Relaxed structures: TiWSi4

Biaxial strain was applied to TiWSi4 in the (001) plane. Positive strain is tensile. Indices refer to the conventional cell of the ordered crystal (Amm2). The atoms and the rest of the lattice relaxed, so that the only stress is the imposed one.

TiWSi4 (Amm2), relaxed in TPSS (VASP):
{"group": "Amm2", "cell": {"a": 3.885, "b": 3.344, "c": 12.742}, "sites": [["Si", "2a", 0, 0, 0.436], ["Si", "2a", 0, 0, 0.7598], ["Si", "2b", 0.5, 0, 0.2444], ["Si", "2b", 0.5, 0, 0.5611], ["Ti", "2a", 0, 0, 0.1003], ["W", "2b", 0.5, 0, 0.8984]]}

TiWSi4 (Amm2), -1.2% biaxial strain in the (001) plane, relaxed in r2SCAN (VASP):
{"group": "Amm2", "cell": {"a": 3.803, "b": 3.331, "c": 13.065}, "sites": [["Si", "2a", 0, 0, 0.2416], ["Si", "2a", 0, 0, 0.5604], ["Si", "2b", 0.5, 0, 0.4412], ["Si", "2b", 0.5, 0, 0.7556], ["Ti", "2a", 0, 0, 0.8968], ["W", "2b", 0.5, 0, 0.1044]]}

TiWSi4 (Amm2), -1.2% biaxial strain in the (001) plane, relaxed in PBEsol (GPAW):
{"group": "Amm2", "cell": {"a": 3.834, "b": 3.309, "c": 12.916}, "sites": [["Si", "2a", 0, 0, 0.241], ["Si", "2a", 0, 0, 0.5622], ["Si", "2b", 0.5, 0, 0.4392], ["Si", "2b", 0.5, 0, 0.7564], ["Ti", "2a", 0, 0, 0.8982], ["W", "2b", 0.5, 0, 0.1031]]}

TiWSi4 (Amm2), -1.2% biaxial strain in the (001) plane, relaxed in TPSS (VASP):
{"group": "Amm2", "cell": {"a": 3.839, "b": 3.303, "c": 12.878}, "sites": [["Si", "2a", 0, 0, 0.2407], ["Si", "2a", 0, 0, 0.5627], ["Si", "2b", 0.5, 0, 0.4389], ["Si", "2b", 0.5, 0, 0.7564], ["Ti", "2a", 0, 0, 0.8987], ["W", "2b", 0.5, 0, 0.1026]]}

TiWSi4 (Amm2), -1.2% biaxial strain in the (001) plane, relaxed in PBE (CP2K):
{"group": "Amm2", "cell": {"a": 3.831, "b": 3.34, "c": 13.077}, "sites": [["Si", "2a", 0, 0, 0.242], ["Si", "2a", 0, 0, 0.5611], ["Si", "2b", 0.5, 0, 0.4401], ["Si", "2b", 0.5, 0, 0.7556], ["Ti", "2a", 0, 0, 0.8972], ["W", "2b", 0.5, 0, 0.104]]}

TiWSi4 (Amm2), -2.4% biaxial strain in the (001) plane, relaxed in r2SCAN (VASP):
{"group": "Amm2", "cell": {"a": 3.757, "b": 3.291, "c": 13.296}, "sites": [["Si", "2a", 0, 0, 0.2426], ["Si", "2a", 0, 0, 0.5586], ["Si", "2b", 0.5, 0, 0.4413], ["Si", "2b", 0.5, 0, 0.7562], ["Ti", "2a", 0, 0, 0.8952], ["W", "2b", 0.5, 0, 0.1061]]}

TiWSi4 (Amm2), -2.4% biaxial strain in the (001) plane, relaxed in PBEsol (GPAW):
{"group": "Amm2", "cell": {"a": 3.788, "b": 3.269, "c": 13.115}, "sites": [["Si", "2a", 0, 0, 0.2415], ["Si", "2a", 0, 0, 0.5606], ["Si", "2b", 0.5, 0, 0.4393], ["Si", "2b", 0.5, 0, 0.7572], ["Ti", "2a", 0, 0, 0.8968], ["W", "2b", 0.5, 0, 0.1046]]}

TiWSi4 (Amm2), -2.4% biaxial strain in the (001) plane, relaxed in TPSS (VASP):
{"group": "Amm2", "cell": {"a": 3.792, "b": 3.263, "c": 13.065}, "sites": [["Si", "2a", 0, 0, 0.2412], ["Si", "2a", 0, 0, 0.561], ["Si", "2b", 0.5, 0, 0.4391], ["Si", "2b", 0.5, 0, 0.7572], ["Ti", "2a", 0, 0, 0.8974], ["W", "2b", 0.5, 0, 0.104]]}

TiWSi4 (Amm2), -2.4% biaxial strain in the (001) plane, relaxed in PBE (CP2K):
{"group": "Amm2", "cell": {"a": 3.785, "b": 3.299, "c": 13.3}, "sites": [["Si", "2a", 0, 0, 0.2428], ["Si", "2a", 0, 0, 0.5594], ["Si", "2b", 0.5, 0, 0.4402], ["Si", "2b", 0.5, 0, 0.7563], ["Ti", "2a", 0, 0, 0.8957], ["W", "2b", 0.5, 0, 0.1057]]}

TiWSi4 (Amm2), -3.6% biaxial strain in the (001) plane, relaxed in r2SCAN (VASP):
{"group": "Amm2", "cell": {"a": 3.711, "b": 3.25, "c": 13.643}, "sites": [["Si", "2a", 0, 0, 0.2444], ["Si", "2a", 0, 0, 0.5558], ["Si", "2b", 0.5, 0, 0.4419], ["Si", "2b", 0.5, 0, 0.7564], ["Ti", "2a", 0, 0, 0.8926], ["W", "2b", 0.5, 0, 0.1089]]}

TiWSi4 (Amm2), -3.6% biaxial strain in the (001) plane, relaxed in PBEsol (GPAW):
{"group": "Amm2", "cell": {"a": 3.741, "b": 3.229, "c": 13.366}, "sites": [["Si", "2a", 0, 0, 0.2423], ["Si", "2a", 0, 0, 0.5587], ["Si", "2b", 0.5, 0, 0.4398], ["Si", "2b", 0.5, 0, 0.7577], ["Ti", "2a", 0, 0, 0.8949], ["W", "2b", 0.5, 0, 0.1065]]}

TiWSi4 (Amm2), -3.6% biaxial strain in the (001) plane, relaxed in TPSS (VASP):
{"group": "Amm2", "cell": {"a": 3.745, "b": 3.223, "c": 13.298}, "sites": [["Si", "2a", 0, 0, 0.242], ["Si", "2a", 0, 0, 0.559], ["Si", "2b", 0.5, 0, 0.4397], ["Si", "2b", 0.5, 0, 0.7578], ["Ti", "2a", 0, 0, 0.8957], ["W", "2b", 0.5, 0, 0.1057]]}

TiWSi4 (Amm2), -3.6% biaxial strain in the (001) plane, relaxed in PBE (CP2K):
{"group": "Amm2", "cell": {"a": 3.738, "b": 3.258, "c": 13.608}, "sites": [["Si", "2a", 0, 0, 0.2439], ["Si", "2a", 0, 0, 0.5572], ["Si", "2b", 0.5, 0, 0.4406], ["Si", "2b", 0.5, 0, 0.7566], ["Ti", "2a", 0, 0, 0.8934], ["W", "2b", 0.5, 0, 0.1082]]}

TiWSi4 (Amm2), -3.6% biaxial strain in the (001) plane, other dimensions held, relaxed in r2SCAN (VASP):
{"group": "Amm2", "cell": {"a": 3.711, "b": 3.25, "c": 12.883}, "sites": [["Si", "2a", 0, 0, 0.243], ["Si", "2a", 0, 0, 0.5596], ["Si", "2b", 0.5, 0, 0.4382], ["Si", "2b", 0.5, 0, 0.7575], ["Ti", "2a", 0, 0, 0.8971], ["W", "2b", 0.5, 0, 0.1046]]}

TiWSi4 (Amm2), -3.6% biaxial strain in the (001) plane, other dimensions held, relaxed in PBEsol (GPAW):
{"group": "Amm2", "cell": {"a": 3.741, "b": 3.229, "c": 12.77}, "sites": [["Si", "2a", 0, 0, 0.2421], ["Si", "2a", 0, 0, 0.5613], ["Si", "2b", 0.5, 0, 0.4367], ["Si", "2b", 0.5, 0, 0.7582], ["Ti", "2a", 0, 0, 0.8982], ["W", "2b", 0.5, 0, 0.1035]]}

TiWSi4 (Amm2), -3.6% biaxial strain in the (001) plane, other dimensions held, relaxed in TPSS (VASP):
{"group": "Amm2", "cell": {"a": 3.745, "b": 3.223, "c": 12.739}, "sites": [["Si", "2a", 0, 0, 0.2419], ["Si", "2a", 0, 0, 0.5617], ["Si", "2b", 0.5, 0, 0.4364], ["Si", "2b", 0.5, 0, 0.7584], ["Ti", "2a", 0, 0, 0.8986], ["W", "2b", 0.5, 0, 0.1031]]}

TiWSi4 (Amm2), -3.6% biaxial strain in the (001) plane, other dimensions held, relaxed in PBE (CP2K):
{"group": "Amm2", "cell": {"a": 3.738, "b": 3.258, "c": 12.916}, "sites": [["Si", "2a", 0, 0, 0.2431], ["Si", "2a", 0, 0, 0.5603], ["Si", "2b", 0.5, 0, 0.4374], ["Si", "2b", 0.5, 0, 0.7574], ["Ti", "2a", 0, 0, 0.8974], ["W", "2b", 0.5, 0, 0.1043]]}
